H4AlInCl10 (P1)

This crystal was modelled from H2GaCl5 (P1) by replacing Ga by Al, then replacing 50% of the Al by In in an ordered pattern.

How was it computed?
The geometry is from rev-vdW-DF2 (VASP, 520 eV cutoff). Single-point runs followed with the hybrid HSE06+D3(BJ) (VASP). Values from the machine-learned potential MACE-MPA-0+D3(BJ) follow a separate relaxation.

Computing times, on virtual CPUs of a shared Intel Xeon server
Method | k-points | One run
rev-vdW-DF2 (VASP) | 5×4×3 | 3.8 min on 12 CPUs
r2SCAN+D3(BJ) (VASP) | 5×4×3 | 5.1 min on 6 CPUs
MVS (VASP) | 5×4×3 | 9.4 min on 6 CPUs
HSE06+D3(BJ) (VASP) | 3×3×2 | 7 min on 16 CPUs
M06-SX (VASP) | 3×3×2 | 5.3 min on 16 CPUs
MACE-MPA-0+D3(BJ) | n/a | under 1 s on 1 CPU
One run is the wall time to compute the 16-atom cell from scratch, at fixed geometry with those k-points, plus any analysis of its bands, orbitals and charges, which differs between methods.

Where are the atoms?
The crystal is triclinic (P1). Its primitive cell in POSCAR format:
H4AlInCl10
1.0
-2.597 6.0919 -0.4944
2.6056 0.7237 5.9159
7.7036 -0.7223 -5.7107
H Cl In Al
4 10 1 1
Direct
0.8175 0.6183 0.7345
0.7994 0.1374 0.2222
0.4198 0.2645 0.651
0.4167 0.766 0.1803
0.3096 0.0935 0.2329
0.2824 0.5773 0.691
0.7295 0.6185 0.5298
0.7011 0.1215 0.0368
0.0672 0.6209 0.3055
0.0995 0.1232 0.7903
0.5213 0.1089 0.6263
0.4745 0.5997 0.1118
0.8777 0.6262 0.89
0.8898 0.1502 0.391
0.0292 0.0408 0.9934
0.0061 0.5166 0.4824

What is known of its stability?
At 0 K, MACE-MPA-0+D3(BJ) finds no imaginary vibration in a supercell of 64 atoms.

What does the calculation predict?
Method | Band gap (eV) | Formation energy (eV/atom) | Volume per atom (Å³) | Bulk modulus (GPa)
rev-vdW-DF2 | 3.32 | −0.963 | 23.23 | n/a
HSE06+D3(BJ) | 4.93 | n/a | n/a | n/a
MACE-MPA-0+D3(BJ) | n/a | −1.080 | 25.17 | 6

In rev-vdW-DF2 the gap is direct in this ordered cell; the valence edge is mainly Cl p; the conduction edge is mainly Cl p and In s.